Tetragonal K3AgBr2 from first principles

This crystal was derived from Cs3AgBr2 (I4/mmm) by replacing Cs by K.

HSE06: hybrid DFT (VASP), gave the structure
r2SCAN: meta-GGA DFT (VASP), relaxed for itself
PBEsol+SOC: plane-wave DFT (GPAW), at the HSE06 geometry
MACE-MPA-0: machine-learned potential, relaxed for itself

Computing times, on virtual CPUs of a shared Intel Xeon server
Method | k-points | One run
HSE06 (VASP) | 3×3×3 | not given
r2SCAN (VASP) | 5×5×5 | not given
PBEsol+SOC (GPAW) | 5×5×5 | 12 min on 2 CPUs
MS0 (VASP) | 5×5×5 | not given
MACE-MPA-0 | n/a | under 1 s on 1 CPU
One run is the wall time to compute the 6-atom cell from scratch, at fixed geometry with those k-points, plus any analysis of its bands, orbitals and charges, which differs between methods. Semilocal runs correct the energies, forces and stresses of HSE06 (VASP) for a coarse k-mesh, and a single run's time leaves them out.

The formation energy's elemental references include the Br2 molecule. The HSE06 k-mesh is coarse, which can put its gap about 0.05 eV off.

The crystal is tetragonal, I4/mmm (No. 139), with a = 4.809 Å, c = 20.491 Å. Its sites are Br 4e (0, 0, 0.1672); Ag 2b (0, 0, 1/2); K 2a (0, 0, 0), 4e (0, 0, 0.3286).

At 0 K, PBEsol in the program VASP finds a vibration that is very soft or unstable, though r2SCAN finds no imaginary vibration at the zone centre.

Property | Method and value
Band gap (eV) | HSE06 gives 1.96, r2SCAN gives 1.91, PBEsol+SOC gives 1.68
Formation energy (eV/atom) | HSE06 gives −1.208, r2SCAN gives −1.298, MACE-MPA-0 gives −1.187
Volume per atom (Å³) | HSE06 gives 39.49, r2SCAN gives 37.69, MACE-MPA-0 gives 39.41
Bulk modulus (GPa) | MACE-MPA-0 gives 11
Harmonic-mean electron mass (m_e) | r2SCAN gives 0.512
Harmonic-mean hole mass (m_e) | r2SCAN gives 2.79
Shear modulus (GPa) | MACE-MPA-0 gives 5
Debye temperature from elasticity (K) | MACE-MPA-0 gives 139
Highest TO phonon at Γ (cm⁻¹) | r2SCAN gives 120, MACE-MPA-0 gives 109

In HSE06 the gap is indirect.